Relaxed structures: BiFeO3

In BiFeO3, one Fe atom in 6 was replaced by Cr or Pd. All runs used one cell of 30 atoms, in which the atoms and the lattice relaxed.

Cr substituting for Fe in BiFeO3 (R3c), 1 in 6, spin-polarized, relaxed in r2SCAN:
30
Lattice="-5.566 0 0 2.783 4.8203 0 0 0 -13.8225" pbc="T T T"
Bi 0 0 -13.788
O -1.13 2.13 -13.167
O 1.503 2.777 -13.167
O -0.373 4.733 -13.167
Fe -2.783 1.607 -12.281
Bi 0 3.214 -11.504
O -1.653 0.519 -10.862
O -4.29 1.172 -10.862
O -2.406 3.129 -10.862
Fe 0 0 -9.967
Bi -2.783 1.607 -9.2
O -0.38 1.521 -8.552
O 1.656 3.73 -8.552
O -1.276 4.389 -8.552
Fe 0 3.214 -7.665
Bi 0 0 -6.883
O 1.127 2.124 -6.249
O -1.507 2.782 -6.249
O 0.38 4.735 -6.249
Fe -2.783 1.607 -5.379
Bi 0 3.214 -4.574
O -3.929 0.511 -3.925
O -1.261 1.162 -3.925
O -3.159 3.147 -3.925
Cr 0 0 -2.965
Bi -2.783 1.607 -2.322
O 0.347 1.507 -1.657
O -1.652 3.766 -1.657
O 1.305 4.368 -1.657
Fe 0 3.214 -0.77

Cr substituting for Fe in BiFeO3 (R3c), 1 in 6, spin-polarized, relaxed in PBEsol:
30
Lattice="-5.533 0 0 2.7665 4.7917 0 0 0 -13.6203" pbc="T T T"
Bi 0 0 -13.528
O -1.11 2.089 -12.987
O 1.513 2.786 -12.987
O -0.402 4.709 -12.987
Fe -2.767 1.597 -12.116
Bi 0 3.194 -11.283
O -1.655 0.489 -10.716
O -4.282 1.189 -10.716
O -2.363 3.114 -10.716
Fe 0 0 -9.835
Bi -2.767 1.597 -9.016
O -0.406 1.515 -8.441
O 1.658 3.682 -8.441
O -1.251 4.386 -8.441
Fe 0 3.194 -7.57
Bi 0 0 -6.732
O 1.104 2.085 -6.171
O -1.513 2.793 -6.171
O 0.409 4.706 -6.171
Fe -2.767 1.597 -5.317
Bi 0 3.194 -4.465
O -3.917 0.482 -3.87
O -1.226 1.159 -3.87
O -3.157 3.151 -3.87
Cr 0 0 -2.915
Bi -2.767 1.597 -2.239
O 0.37 1.494 -1.658
O -1.658 3.725 -1.658
O 1.288 4.365 -1.658
Fe 0 3.194 -0.765

Pd substituting for Fe in BiFeO3 (R3c), 1 in 6, spin-polarized, relaxed in r2SCAN:
30
Lattice="-5.5942 0 0 2.7971 4.8447 0 0 0 -13.915" pbc="T T T"
Bi 0 0 -13.851
O -1.125 2.134 -13.212
O 1.512 2.803 -13.212
O -0.387 4.752 -13.212
Fe -2.797 1.615 -12.347
Bi 0 3.23 -11.553
O -1.663 0.521 -10.921
O -4.312 1.18 -10.921
O -2.416 3.144 -10.921
Fe 0 0 -10.037
Bi -2.797 1.615 -9.27
O -0.383 1.528 -8.62
O 1.665 3.749 -8.62
O -1.282 4.412 -8.62
Fe 0 3.23 -7.741
Bi 0 0 -6.962
O 1.127 2.129 -6.326
O -1.517 2.804 -6.326
O 0.39 4.756 -6.326
Fe -2.797 1.615 -5.485
Bi 0 3.23 -4.65
O -3.87 0.508 -4.011
O -1.302 1.239 -4.011
O -3.219 3.098 -4.011
Pd 0 0 -2.971
Bi -2.797 1.615 -2.377
O 0.389 1.548 -1.595
O -1.652 3.734 -1.595
O 1.262 4.408 -1.595
Fe 0 3.23 -0.707

Pd substituting for Fe in BiFeO3 (R3c), 1 in 6, spin-polarized, relaxed in PBEsol:
30
Lattice="-5.5603 0 0 2.7802 4.8154 0 0 0 -13.6963" pbc="T T T"
Bi 0 0 -13.578
O -1.106 2.1 -13.016
O 1.515 2.807 -13.016
O -0.408 4.724 -13.016
Fe -2.78 1.605 -12.17
Bi 0 3.21 -11.313
O -1.664 0.493 -10.764
O -4.301 1.194 -10.764
O -2.375 3.128 -10.764
Fe 0 0 -9.895
Bi -2.78 1.605 -9.072
O -0.408 1.523 -8.5
O 1.666 3.701 -8.5
O -1.258 4.407 -8.5
Fe 0 3.21 -7.634
Bi 0 0 -6.803
O 1.111 2.091 -6.244
O -1.525 2.807 -6.244
O 0.413 4.732 -6.244
Fe -2.78 1.605 -5.403
Bi 0 3.21 -4.535
O -3.841 0.489 -3.966
O -1.283 1.244 -3.966
O -3.216 3.082 -3.966
Pd 0 0 -2.93
Bi -2.78 1.605 -2.289
O 0.404 1.545 -1.581
O -1.644 3.693 -1.581
O 1.24 4.393 -1.581
Fe 0 3.21 -0.691
